Relaxed structures: HfZrS4

Biaxial strain was applied to a sheet of HfZrS4 in its plane. Positive strain is tensile. Only the atoms relaxed in the strained cells.

A sheet of HfZrS4, relaxed in r2SCAN (VASP):
12
Lattice="3.6652 0 0 0 12.694 0 0 0 15.9299" pbc="T T F"
S 1.833 1.092 6.538
S 0 4.226 6.544
S 1.833 7.371 6.527
S 0 10.586 6.52
Zr 0 0.013 7.975
Hf 1.833 3.187 7.973
Hf 0 6.335 7.957
Zr 1.833 9.509 7.955
S 0 2.151 9.403
S 1.833 5.296 9.386
S 0 8.43 9.392
S 1.833 11.63 9.41

A sheet of HfZrS4, relaxed in PBE (GPAW):
12
Lattice="3.6667 0 0 0 12.694 0 0 0 15.9299" pbc="T T F"
S 1.833 1.078 6.522
S 0 4.227 6.521
S 1.833 7.385 6.512
S 0 10.584 6.512
Zr 0 0.008 7.971
Hf 1.833 3.181 7.971
Hf 0 6.341 7.959
Zr 1.833 9.514 7.959
S 0 2.137 9.418
S 1.833 5.295 9.409
S 0 8.444 9.408
S 1.833 11.632 9.418

A sheet of HfZrS4, -3% biaxial strain in its plane, relaxed in r2SCAN (VASP):
12
Lattice="3.5553 0 0 0 12.313 0 0 0 15.9299" pbc="T T F"
S 1.778 1.057 6.488
S 0 4.098 6.497
S 1.778 7.152 6.479
S 0 10.269 6.469
Zr 0 0.012 7.975
Hf 1.778 3.089 7.973
Hf 0 6.147 7.957
Zr 1.778 9.225 7.955
S 1.778 5.138 9.433
S 0 8.179 9.441
S 0 2.085 9.451
S 1.778 11.28 9.461

A sheet of HfZrS4, -3% biaxial strain in its plane, relaxed in PBE (GPAW):
12
Lattice="3.5567 0 0 0 12.3131 0 0 0 15.9299" pbc="T T F"
S 1.778 1.044 6.471
S 0 4.1 6.472
S 1.778 7.165 6.462
S 0 10.267 6.461
Zr 0 0.007 7.971
Hf 1.778 3.085 7.971
Hf 0 6.152 7.959
Zr 1.778 9.23 7.958
S 0 2.071 9.468
S 1.778 5.137 9.458
S 0 8.193 9.458
S 1.778 11.282 9.469

A sheet of HfZrS4, -1.5% biaxial strain in its plane, relaxed in r2SCAN (VASP):
12
Lattice="3.6103 0 0 0 12.5034 0 0 0 15.9299" pbc="T T F"
S 1.805 1.074 6.513
S 0 4.162 6.52
S 1.805 7.262 6.503
S 0 10.428 6.494
Zr 0 0.012 7.975
Hf 1.805 3.138 7.973
Hf 0 6.241 7.957
Zr 1.805 9.367 7.955
S 0 2.117 9.427
S 1.805 5.217 9.41
S 0 8.305 9.417
S 1.805 11.455 9.436

A sheet of HfZrS4, -1.5% biaxial strain in its plane, relaxed in PBE (GPAW):
12
Lattice="3.6118 0 0 0 12.5035 0 0 0 15.9299" pbc="T T F"
S 1.806 1.061 6.496
S 0 4.163 6.496
S 1.806 7.275 6.487
S 0 10.425 6.487
Zr 0 0.007 7.971
Hf 1.806 3.133 7.971
Hf 0 6.246 7.959
Zr 1.806 9.372 7.959
S 0 2.104 9.443
S 1.806 5.216 9.434
S 0 8.318 9.434
S 1.806 11.457 9.443

A sheet of HfZrS4, +1.5% biaxial strain in its plane, relaxed in r2SCAN (VASP):
12
Lattice="3.7202 0 0 0 12.8842 0 0 0 15.9299" pbc="T T F"
S 0 10.744 6.546
S 1.86 1.11 6.564
S 0 4.29 6.568
S 1.86 7.48 6.552
Zr 0 0.015 7.976
Hf 1.86 3.235 7.974
Hf 0 6.429 7.956
Zr 1.86 9.65 7.954
S 0 2.185 9.378
S 1.86 5.375 9.362
S 0 8.555 9.366
S 1.86 11.805 9.384

A sheet of HfZrS4, +1.5% biaxial strain in its plane, relaxed in PBE (GPAW):
12
Lattice="3.7218 0 0 0 12.8843 0 0 0 15.9299" pbc="T T F"
S 1.861 1.095 6.548
S 0 4.291 6.546
S 1.861 7.495 6.538
S 0 10.742 6.539
Zr 0 0.008 7.972
Hf 1.861 3.229 7.971
Hf 0 6.436 7.959
Zr 1.861 9.657 7.958
S 0 2.17 9.392
S 1.861 5.374 9.384
S 0 8.57 9.382
S 1.861 11.807 9.391

A sheet of HfZrS4, +3% biaxial strain in its plane, relaxed in r2SCAN (VASP):
12
Lattice="3.7752 0 0 0 13.0746 0 0 0 15.9299" pbc="T T F"
S 1.888 1.128 6.59
S 0 4.354 6.593
S 1.888 7.589 6.577
S 0 10.902 6.573
Zr 0 0.016 7.976
Hf 1.888 3.284 7.974
Hf 0 6.523 7.956
Zr 1.888 9.792 7.954
S 1.888 5.453 9.337
S 0 8.68 9.34
S 0 2.218 9.353
S 1.888 11.98 9.357

A sheet of HfZrS4, +3% biaxial strain in its plane, relaxed in PBE (GPAW):
12
Lattice="3.7768 0 0 0 13.0748 0 0 0 15.9299" pbc="T T F"
S 1.888 1.112 6.575
S 0 4.355 6.572
S 1.888 7.605 6.564
S 0 10.901 6.566
Zr 0 0.009 7.972
Hf 1.888 3.278 7.971
Hf 0 6.53 7.959
Zr 1.888 9.799 7.958
S 0 2.203 9.366
S 1.888 5.453 9.358
S 0 8.696 9.355
S 1.888 11.982 9.364
